Relaxed structures: Y2ZnIn

One point defect at a time was put into Y2ZnIn: Y vacancy; H interstitial. The perfect cell has 32 atoms. Its lattice was held, and the atoms relaxed.

Y2ZnIn (Fm-3m), relaxed in r2SCAN+D3(BJ)-ATM+SOC:
{"group": "Fm-3m", "cell": {"a": 7.307}, "sites": [["In", "4b", 0, 0, 0.5], ["Y", "8c", 0.25, 0.25, 0.25], ["Zn", "4a", 0, 0, 0]]}

A neutral Y vacancy in Y2ZnIn (Fm-3m), 32-atom cell, relaxed in r2SCAN:
{"group": "F-43m", "cell": {"a": 14.681}, "sites": [["In", "16e", 0.1215, 0.1215, 0.8785], ["In", "16e", 0.1242, 0.1242, 0.3758], ["Y", "4b", 0, 0, 0.5], ["Y", "4c", 0.25, 0.25, 0.25], ["Y", "4d", 0.25, 0.25, 0.75], ["Y", "24f", 0, 0, 0.2438], ["Y", "24g", 0.0014, 0.25, 0.75], ["Zn", "16e", 0.1237, 0.1237, 0.1237], ["Zn", "16e", 0.125, 0.125, 0.625]]}

A neutral Y vacancy in Y2ZnIn (Fm-3m), 32-atom cell, relaxed in PBEsol:
{"group": "F-43m", "cell": {"a": 14.506}, "sites": [["In", "16e", 0.1203, 0.1203, 0.8797], ["In", "16e", 0.1244, 0.1244, 0.3756], ["Y", "4b", 0, 0, 0.5], ["Y", "4c", 0.25, 0.25, 0.25], ["Y", "4d", 0.25, 0.25, 0.75], ["Y", "24f", 0, 0, 0.2456], ["Y", "24g", 0.0015, 0.25, 0.75], ["Zn", "16e", 0.1222, 0.1222, 0.1222], ["Zn", "16e", 0.1249, 0.1249, 0.6249]]}

A neutral Y vacancy in Y2ZnIn (Fm-3m), 32-atom cell, relaxed in r2SCAN+D3(BJ)-ATM+SOC:
{"group": "F-43m", "cell": {"a": 14.613}, "sites": [["In", "16e", 0.121, 0.121, 0.879], ["In", "16e", 0.1242, 0.1242, 0.3758], ["Y", "4b", 0, 0, 0.5], ["Y", "4c", 0.25, 0.25, 0.25], ["Y", "4d", 0.25, 0.25, 0.75], ["Y", "24f", 0, 0, 0.2442], ["Y", "24g", 0.0016, 0.25, 0.75], ["Zn", "16e", 0.1231, 0.1231, 0.1231], ["Zn", "16e", 0.1249, 0.1249, 0.6249]]}

A neutral H interstitial in Y2ZnIn (Fm-3m), 32-atom cell, relaxed in r2SCAN:
{"group": "I4mm", "cell": {"a": 10.381, "c": 14.681}, "sites": [["H", "2a", 0, 0, 0.391], ["In", "2a", 0, 0, 0.2327], ["In", "2a", 0, 0, 0.7508], ["In", "4b", 0, 0.5, 0.2564], ["In", "8c", 0.2493, 0.2493, 0.5012], ["Y", "8d", 0, 0.2444, 0.3758], ["Y", "8d", 0, 0.2486, 0.8769], ["Y", "8d", 0, 0.2528, 0.6274], ["Y", "8d", 0, 0.2555, 0.1255], ["Zn", "2a", 0, 0, 0.0052], ["Zn", "2a", 0, 0, 0.5169], ["Zn", "4b", 0, 0.5, 0.4971], ["Zn", "8c", 0.2498, 0.2498, 0.7518]]}

A neutral H interstitial in Y2ZnIn (Fm-3m), 32-atom cell, relaxed in PBEsol:
{"group": "I4mm", "cell": {"a": 10.257, "c": 14.506}, "sites": [["H", "2a", 0, 0, 0.3894], ["In", "2a", 0, 0, 0.2328], ["In", "2a", 0, 0, 0.7499], ["In", "4b", 0, 0.5, 0.2571], ["In", "8c", 0.2495, 0.2495, 0.5012], ["Y", "8d", 0, 0.2439, 0.3759], ["Y", "8d", 0, 0.2481, 0.8768], ["Y", "8d", 0, 0.2535, 0.6274], ["Y", "8d", 0, 0.2558, 0.1256], ["Zn", "2a", 0, 0, 0.0052], ["Zn", "2a", 0, 0, 0.5183], ["Zn", "4b", 0, 0.5, 0.4964], ["Zn", "8c", 0.2497, 0.2497, 0.7518]]}

A neutral H interstitial in Y2ZnIn (Fm-3m), 32-atom cell, relaxed in r2SCAN+D3(BJ)-ATM+SOC:
{"group": "I4mm", "cell": {"a": 10.333, "c": 14.613}, "sites": [["H", "2a", 0, 0, 0.3908], ["In", "2a", 0, 0, 0.2327], ["In", "2a", 0, 0, 0.7504], ["In", "4b", 0, 0.5, 0.2567], ["In", "8c", 0.2493, 0.2493, 0.5012], ["Y", "8d", 0, 0.2442, 0.3758], ["Y", "8d", 0, 0.2483, 0.8769], ["Y", "8d", 0, 0.2531, 0.6274], ["Y", "8d", 0, 0.2556, 0.1255], ["Zn", "2a", 0, 0, 0.0054], ["Zn", "2a", 0, 0, 0.5171], ["Zn", "4b", 0, 0.5, 0.4968], ["Zn", "8c", 0.2499, 0.2499, 0.7518]]}
